Relaxed structures: VCr4Al

In VCr4Al, one Cr atom in 16 was replaced by Mn, Fe or W. All runs used one cell of 24 atoms, in which the atoms and the lattice relaxed.

VCr4Al (F-43m), relaxed in r2SCAN (our DFT code):
{"group": "F-43m", "cell": {"a": 6.676}, "sites": [["Al", "4c", 0.25, 0.25, 0.25], ["Cr", "16e", 0.1242, 0.1242, 0.6242], ["V", "4a", 0, 0, 0]]}

VCr4Al (F-43m), relaxed in PBEsol (our DFT code):
{"group": "F-43m", "cell": {"a": 6.645}, "sites": [["Al", "4c", 0.25, 0.25, 0.25], ["Cr", "16e", 0.1243, 0.1243, 0.6243], ["V", "4a", 0, 0, 0]]}

VCr4Al (F-43m), relaxed in BEEF-vdW (VASP):
{"group": "F-43m", "cell": {"a": 6.722}, "sites": [["Al", "4c", 0.25, 0.25, 0.25], ["Cr", "16e", 0.1244, 0.1244, 0.6244], ["V", "4a", 0, 0, 0]]}

VCr4Al (F-43m), relaxed in HSE06 (our DFT code):
{"group": "F-43m", "cell": {"a": 6.634}, "sites": [["Al", "4c", 0.25, 0.25, 0.25], ["Cr", "16e", 0.1241, 0.1241, 0.6241], ["V", "4a", 0, 0, 0]]}

Mn substituting for Cr in VCr4Al (F-43m), 1 in 16, relaxed in r2SCAN (our DFT code):
{"group": "R3m", "cell": {"a": 9.427, "c": 11.549}, "sites": [["Al", "3a", 0, 0, 0.2505], ["Al", "9b", 0.1667, 0.3334, 0.5834], ["Cr", "9b", 0.0836, 0.1672, 0.7914], ["Cr", "9b", 0.1658, 0.0829, 0.459], ["Cr", "9b", 0.1668, 0.3336, 0.9577], ["Cr", "18c", 0.0836, 0.4161, 0.7919], ["Mn", "3a", 0, 0, 0.624], ["V", "3a", 0, 0, 0.9994], ["V", "9b", 0.1673, 0.3345, 0.3334]]}

Mn substituting for Cr in VCr4Al (F-43m), 1 in 16, relaxed in PBEsol (our DFT code):
{"group": "R3m", "cell": {"a": 9.383, "c": 11.499}, "sites": [["Al", "3a", 0, 0, 0.2505], ["Al", "9b", 0, 0.5, 0.2501], ["Cr", "9b", 0.0836, 0.1671, 0.7914], ["Cr", "9b", 0.1659, 0.0829, 0.4589], ["Cr", "9b", 0.1668, 0.3336, 0.9578], ["Cr", "18c", 0.0835, 0.4161, 0.7919], ["Mn", "3a", 0, 0, 0.624], ["V", "3a", 0, 0, 0.9995], ["V", "9b", 0.1673, 0.3345, 0.3333]]}

Mn substituting for Cr in VCr4Al (F-43m), 1 in 16, relaxed in BEEF-vdW (VASP):
{"group": "R3m", "cell": {"a": 9.493, "c": 11.633}, "sites": [["Al", "3a", 0, 0, 0.2505], ["Al", "9b", 0.1667, 0.3334, 0.5834], ["Cr", "9b", 0.0835, 0.1671, 0.7914], ["Cr", "9b", 0.166, 0.083, 0.4589], ["Cr", "9b", 0.1668, 0.3337, 0.9579], ["Cr", "18c", 0.0835, 0.4161, 0.7919], ["Mn", "3a", 0, 0, 0.6241], ["V", "3a", 0, 0, 0.9994], ["V", "9b", 0.1672, 0.3344, 0.3333]]}

Mn substituting for Cr in VCr4Al (F-43m), 1 in 16, relaxed in HSE06 (our DFT code):
{"group": "R3m", "cell": {"a": 9.369, "c": 11.469}, "sites": [["Al", "3a", 0, 0, 0.2506], ["Al", "9b", 0.1668, 0.3335, 0.5832], ["Cr", "9b", 0.0837, 0.1673, 0.7914], ["Cr", "9b", 0.1657, 0.0829, 0.4591], ["Cr", "9b", 0.1669, 0.3338, 0.9577], ["Cr", "18c", 0.0837, 0.416, 0.792], ["Mn", "3a", 0, 0, 0.6243], ["V", "3a", 0, 0, 0.9991], ["V", "9b", 0.1672, 0.3344, 0.3334]]}

Fe substituting for Cr in VCr4Al (F-43m), 1 in 16, relaxed in r2SCAN (our DFT code):
{"group": "R3m", "cell": {"a": 9.408, "c": 11.572}, "sites": [["Al", "3a", 0, 0, 0.2504], ["Al", "9b", 0.0001, 0.5001, 0.2502], ["Cr", "9b", 0.0833, 0.1666, 0.7921], ["Cr", "9b", 0.1661, 0.0831, 0.4582], ["Cr", "9b", 0.167, 0.334, 0.958], ["Cr", "18c", 0.0832, 0.4158, 0.7919], ["Fe", "3a", 0, 0, 0.6235], ["V", "3a", 0, 0, 0.9991], ["V", "9b", 0.1679, 0.3357, 0.3334]]}

Fe substituting for Cr in VCr4Al (F-43m), 1 in 16, relaxed in PBEsol (our DFT code):
{"group": "R3m", "cell": {"a": 9.365, "c": 11.524}, "sites": [["Al", "3a", 0, 0, 0.2503], ["Al", "9b", 0.0004, 0.5002, 0.2503], ["Cr", "9b", 0.0832, 0.1665, 0.7922], ["Cr", "9b", 0.1661, 0.083, 0.4581], ["Cr", "9b", 0.1669, 0.3339, 0.958], ["Cr", "18c", 0.0832, 0.4157, 0.7919], ["Fe", "3a", 0, 0, 0.6234], ["V", "3a", 0, 0, 0.9992], ["V", "9b", 0.1678, 0.3355, 0.3333]]}

Fe substituting for Cr in VCr4Al (F-43m), 1 in 16, relaxed in BEEF-vdW (VASP):
{"group": "R3m", "cell": {"a": 9.476, "c": 11.657}, "sites": [["Al", "3a", 0, 0, 0.2504], ["Al", "9b", 0.0001, 0.5001, 0.2503], ["Cr", "9b", 0.0832, 0.1665, 0.7921], ["Cr", "9b", 0.1662, 0.0831, 0.4581], ["Cr", "9b", 0.167, 0.334, 0.9581], ["Cr", "18c", 0.0832, 0.4158, 0.7919], ["Fe", "3a", 0, 0, 0.6236], ["V", "3a", 0, 0, 0.9992], ["V", "9b", 0.1677, 0.3354, 0.3334]]}

Fe substituting for Cr in VCr4Al (F-43m), 1 in 16, relaxed in HSE06 (our DFT code):
{"group": "R3m", "cell": {"a": 9.349, "c": 11.496}, "sites": [["Al", "3a", 0, 0, 0.2506], ["Al", "9b", 0, 0.5, 0.2501], ["Cr", "9b", 0.0833, 0.1666, 0.7924], ["Cr", "9b", 0.1666, 0.0833, 0.4578], ["Cr", "9b", 0.1672, 0.3343, 0.9581], ["Cr", "18c", 0.0832, 0.4157, 0.7919], ["Fe", "3a", 0, 0, 0.6238], ["V", "3a", 0, 0, 0.9985], ["V", "9b", 0.168, 0.336, 0.3335]]}

W substituting for Cr in VCr4Al (F-43m), 1 in 16, relaxed in r2SCAN (our DFT code):
{"group": "R3m", "cell": {"a": 9.479, "c": 11.716}, "sites": [["Al", "3a", 0, 0, 0.2485], ["Al", "9b", 0.168, 0.336, 0.5835], ["Cr", "9b", 0.0856, 0.1713, 0.7966], ["Cr", "9b", 0.1667, 0.3334, 0.9574], ["Cr", "9b", 0.1687, 0.0843, 0.4535], ["Cr", "18c", 0.0846, 0.417, 0.7921], ["V", "3a", 0, 0, 0.0015], ["V", "9b", 0.0023, 0.5012, 0.9999], ["W", "3a", 0, 0, 0.6252]]}

W substituting for Cr in VCr4Al (F-43m), 1 in 16, relaxed in PBEsol (our DFT code):
{"group": "R3m", "cell": {"a": 9.437, "c": 11.66}, "sites": [["Al", "3a", 0, 0, 0.2485], ["Al", "9b", 0.1681, 0.3362, 0.5834], ["Cr", "9b", 0.0855, 0.171, 0.7966], ["Cr", "9b", 0.1667, 0.3334, 0.9576], ["Cr", "9b", 0.1687, 0.0844, 0.4534], ["Cr", "18c", 0.0846, 0.4171, 0.792], ["V", "3a", 0, 0, 0.0015], ["V", "9b", 0.0025, 0.5013, 0.9998], ["W", "3a", 0, 0, 0.6254]]}

W substituting for Cr in VCr4Al (F-43m), 1 in 16, relaxed in BEEF-vdW (VASP):
{"group": "R3m", "cell": {"a": 9.543, "c": 11.804}, "sites": [["Al", "3a", 0, 0, 0.2484], ["Al", "9b", 0.1679, 0.3359, 0.5835], ["Cr", "9b", 0.0854, 0.1708, 0.7968], ["Cr", "9b", 0.1667, 0.3334, 0.9576], ["Cr", "9b", 0.1687, 0.0843, 0.4533], ["Cr", "18c", 0.0845, 0.4171, 0.792], ["V", "3a", 0, 0, 0.0016], ["V", "9b", 0.0022, 0.5011, 0.9998], ["W", "3a", 0, 0, 0.6253]]}

W substituting for Cr in VCr4Al (F-43m), 1 in 16, relaxed in HSE06 (our DFT code):
{"group": "R3m", "cell": {"a": 9.417, "c": 11.668}, "sites": [["Al", "3a", 0, 0, 0.2483], ["Al", "9b", 0.168, 0.336, 0.5836], ["Cr", "9b", 0.0859, 0.1718, 0.797], ["Cr", "9b", 0.1667, 0.3334, 0.9573], ["Cr", "9b", 0.1692, 0.0846, 0.4528], ["Cr", "18c", 0.0844, 0.4167, 0.7921], ["V", "3a", 0, 0, 0.0017], ["V", "9b", 0.0016, 0.5008, 0.0001], ["W", "3a", 0, 0, 0.6248]]}
